Relaxed structures: NbW5Mo2

One point defect at a time was put into NbW5Mo2: Mo-on-Nb antisite; Nb-on-Mo antisite; W vacancy (next to 8 W). The perfect cell has 32 atoms. Its lattice was held, and the atoms relaxed.

A neutral Mo-on-Nb antisite in NbW5Mo2 (I4/mmm), 32-atom cell, relaxed in r2SCAN:
{"group": "I4/mmm", "cell": {"a": 8.987, "c": 12.714}, "sites": [["Mo", "2a", 0, 0, 0], ["Mo", "8f", 0.25, 0.25, 0.25], ["Mo", "8h", 0.2495, 0.2495, 0], ["Nb", "2b", 0, 0, 0.5], ["Nb", "4d", 0, 0.5, 0.25], ["W", "4c", 0, 0.5, 0], ["W", "4e", 0, 0, 0.2496], ["W", "16n", 0, 0.2483, 0.1241], ["W", "16n", 0, 0.2505, 0.3747]]}

A neutral Mo-on-Nb antisite in NbW5Mo2 (I4/mmm), 32-atom cell, relaxed in PBEsol:
{"group": "I4/mmm", "cell": {"a": 8.938, "c": 12.641}, "sites": [["Mo", "2a", 0, 0, 0], ["Mo", "8f", 0.25, 0.25, 0.25], ["Mo", "8h", 0.2494, 0.2494, 0], ["Nb", "2b", 0, 0, 0.5], ["Nb", "4d", 0, 0.5, 0.25], ["W", "4c", 0, 0.5, 0], ["W", "4e", 0, 0, 0.2496], ["W", "16n", 0, 0.2485, 0.1242], ["W", "16n", 0, 0.2505, 0.3747]]}

A neutral Nb-on-Mo antisite in NbW5Mo2 (I4/mmm), 32-atom cell, relaxed in r2SCAN:
{"group": "Fmmm", "cell": {"a": 12.71, "b": 12.71, "c": 12.714}, "sites": [["Mo", "4a", 0, 0, 0], ["Mo", "8e", 0.25, 0.25, 0], ["Mo", "8f", 0.25, 0.25, 0.25], ["Mo", "8i", 0, 0, 0.2495], ["Nb", "4b", 0, 0, 0.5], ["Nb", "8d", 0.25, 0, 0.25], ["Nb", "8h", 0, 0.2498, 0], ["W", "8c", 0, 0.25, 0.25], ["W", "8g", 0.2497, 0, 0], ["W", "32p", 0.1248, 0.1248, 0.1248], ["W", "32p", 0.1259, 0.1258, 0.3742]]}

A neutral Nb-on-Mo antisite in NbW5Mo2 (I4/mmm), 32-atom cell, relaxed in PBEsol:
{"group": "Fmmm", "cell": {"a": 12.64, "b": 12.64, "c": 12.641}, "sites": [["Mo", "4a", 0, 0, 0], ["Mo", "8e", 0.25, 0.25, 0], ["Mo", "8f", 0.25, 0.25, 0.25], ["Mo", "8i", 0, 0, 0.2495], ["Nb", "4b", 0, 0, 0.5], ["Nb", "8d", 0.25, 0, 0.25], ["Nb", "8h", 0, 0.2497, 0], ["W", "8c", 0, 0.25, 0.25], ["W", "8g", 0.2497, 0, 0], ["W", "32p", 0.1248, 0.1248, 0.1248], ["W", "32p", 0.1259, 0.1258, 0.3742]]}

A neutral W vacancy (next to 8 W) in NbW5Mo2 (I4/mmm), 32-atom cell, relaxed in r2SCAN:
{"group": "I4/mmm", "cell": {"a": 8.987, "c": 12.714}, "sites": [["Mo", "8f", 0.25, 0.25, 0.25], ["Mo", "8h", 0.248, 0.248, 0], ["Nb", "4c", 0, 0.5, 0], ["Nb", "4e", 0, 0, 0.2482], ["W", "2b", 0, 0, 0.5], ["W", "4d", 0, 0.5, 0.25], ["W", "16n", 0, 0.2485, 0.1235], ["W", "16n", 0, 0.2496, 0.3746]]}

A neutral W vacancy (next to 8 W) in NbW5Mo2 (I4/mmm), 32-atom cell, relaxed in PBEsol:
{"group": "I4/mmm", "cell": {"a": 8.938, "c": 12.641}, "sites": [["Mo", "8f", 0.25, 0.25, 0.25], ["Mo", "8h", 0.2481, 0.2481, 0], ["Nb", "4c", 0, 0.5, 0], ["Nb", "4e", 0, 0, 0.2481], ["W", "2b", 0, 0, 0.5], ["W", "4d", 0, 0.5, 0.25], ["W", "16n", 0, 0.2484, 0.1234], ["W", "16n", 0, 0.2495, 0.3747]]}
